Relaxed structures: CaF2

Biaxial strain was applied to CaF2 in the (001) plane. Positive strain is tensile. The atoms and the rest of the lattice relaxed, so that the only stress is the imposed one.

CaF2 (Fm-3m), relaxed in PBE+D3(BJ) (VASP):
{"group": "Fm-3m", "cell": {"a": 5.476}, "sites": [["Ca", "4a", 0, 0, 0], ["F", "8c", 0.25, 0.25, 0.25]]}

CaF2 (Fm-3m), -1% biaxial strain in the (001) plane, relaxed in PBE+D3(BJ) (VASP):
{"group": "I4/mmm", "cell": {"a": 3.833, "c": 5.507}, "sites": [["Ca", "2a", 0, 0, 0], ["F", "4d", 0, 0.5, 0.25]]}

CaF2 (Fm-3m), -2% biaxial strain in the (001) plane, relaxed in PBEsol (GPAW):
{"group": "I4/mmm", "cell": {"a": 3.76, "c": 5.49}, "sites": [["Ca", "2a", 0, 0, 0], ["F", "4d", 0, 0.5, 0.25]]}

CaF2 (Fm-3m), -2% biaxial strain in the (001) plane, relaxed in PBE+D3(BJ) (VASP):
{"group": "I4/mmm", "cell": {"a": 3.795, "c": 5.54}, "sites": [["Ca", "2a", 0, 0, 0], ["F", "4d", 0, 0.5, 0.25]]}

CaF2 (Fm-3m), -2% biaxial strain in the (001) plane, relaxed in PBE (SIESTA):
{"group": "I4/mmm", "cell": {"a": 3.826, "c": 5.581}, "sites": [["Ca", "2a", 0, 0, 0], ["F", "4d", 0, 0.5, 0.25]]}

CaF2 (Fm-3m), -3% biaxial strain in the (001) plane, relaxed in PBEsol (GPAW):
{"group": "I4/mmm", "cell": {"a": 3.721, "c": 5.526}, "sites": [["Ca", "2a", 0, 0, 0], ["F", "4d", 0, 0.5, 0.25]]}

CaF2 (Fm-3m), -3% biaxial strain in the (001) plane, relaxed in PBE+D3(BJ) (VASP):
{"group": "I4/mmm", "cell": {"a": 3.756, "c": 5.574}, "sites": [["Ca", "2a", 0, 0, 0], ["F", "4d", 0, 0.5, 0.25]]}

CaF2 (Fm-3m), -3% biaxial strain in the (001) plane, relaxed in PBE (SIESTA):
{"group": "I4/mmm", "cell": {"a": 3.787, "c": 5.612}, "sites": [["Ca", "2a", 0, 0, 0], ["F", "4d", 0, 0.5, 0.25]]}

CaF2 (Fm-3m), -3% biaxial strain in the (001) plane, other dimensions held, relaxed in PBEsol (GPAW):
{"group": "I4/mmm", "cell": {"a": 3.721, "c": 5.425}, "sites": [["Ca", "2a", 0, 0, 0], ["F", "4d", 0, 0.5, 0.25]]}

CaF2 (Fm-3m), -3% biaxial strain in the (001) plane, other dimensions held, relaxed in PBE+D3(BJ) (VASP):
{"group": "I4/mmm", "cell": {"a": 3.756, "c": 5.476}, "sites": [["Ca", "2a", 0, 0, 0], ["F", "4d", 0, 0.5, 0.25]]}

CaF2 (Fm-3m), -3% biaxial strain in the (001) plane, other dimensions held, relaxed in PBE (SIESTA):
{"group": "I4/mmm", "cell": {"a": 3.787, "c": 5.521}, "sites": [["Ca", "2a", 0, 0, 0], ["F", "4d", 0, 0.5, 0.25]]}
